Crystal record: ScCuSSe (C2/m)

The starting structure is a calculated one, made by putting other elements into a structure from the Materials Project or the Crystallography Open Database and relaxing it with the learned potential PET-OMat.

How was it computed?
Structure relaxed by r2SCAN in the program VASP. Relaxed separately: the hybrid HSE06 (VASP) and PBEsol (GPAW).

Computing times, on virtual CPUs of a shared Intel Xeon server
Method | k-points | One run
r2SCAN (VASP) | 10×7×10 | not given
r2SCAN (GPAW) | 10×7×10 | 15 min on 8 CPUs
PBEsol (GPAW) | 10×7×10 | 5.3 min on 8 CPUs
OFR2 (VASP) | 10×7×10 | not given
HSE06 (VASP) | 4×3×4 | not given
RPA@r2SCAN (VASP) | n/a | not given
One run is the wall time to compute the 8-atom cell from scratch, at fixed geometry with those k-points, plus any analysis of its bands, orbitals and charges, which differs between methods. Semilocal runs correct the energies, forces and stresses of HSE06 (VASP) for a coarse k-mesh, and a single run's time leaves them out. The RPA's time for a cell covers about twenty starts of its program, on the primitive cell and several k-meshes, which count as one run.

The formation energy's elemental references include the S8 molecule. The HSE06 k-mesh is coarse, which can put its gap about 0.05 eV off.

Where are the atoms?
The crystal is monoclinic (C2/m). Its primitive cell in extended XYZ format, in Å:
8
Lattice="0 3.7834 0 -2.8905 0 5.938 6.9836 -1.8917 0.0174" pbc="T T T"
S 3.107 0 4.123
S 0.986 1.892 1.833
Sc 2.774 0 1.58
Sc 1.319 1.892 4.375
Cu -0.221 0 2.319
Cu 4.314 1.892 3.637
Se -0.559 0 4.794
Se 4.652 1.892 1.162

What does the calculation predict?
Property | r2SCAN | HSE06 | PBEsol
Band gap (eV) | 1.02 | 1.79 | 0.60
Formation energy (eV/atom) | −1.405 | −1.416 | −1.252
Volume per atom (Å³) | 19.63 | 19.89 | 18.91
Harmonic-mean electron mass (m_e) | 0.961 | n/a | n/a
Harmonic-mean hole mass (m_e) | 0.37 | n/a | n/a

In r2SCAN the gap is indirect; the valence edge is mainly Cu d, Se p and S p; the conduction edge is mainly Sc d.

What is known of its stability?
At 0 K, the machine-learned potential PET-OMAD-S finds no imaginary vibration in a supercell of 32 atoms. The RPA's numerical error is about 5 meV per atom in a crystal with a clear gap and 15 in one without, or at times three times that, so it doesn't resolve smaller differences. In RPA@r2SCAN (VASP), at the r2SCAN geometry, this crystal's formation energy from the elements is −1.416 eV/atom.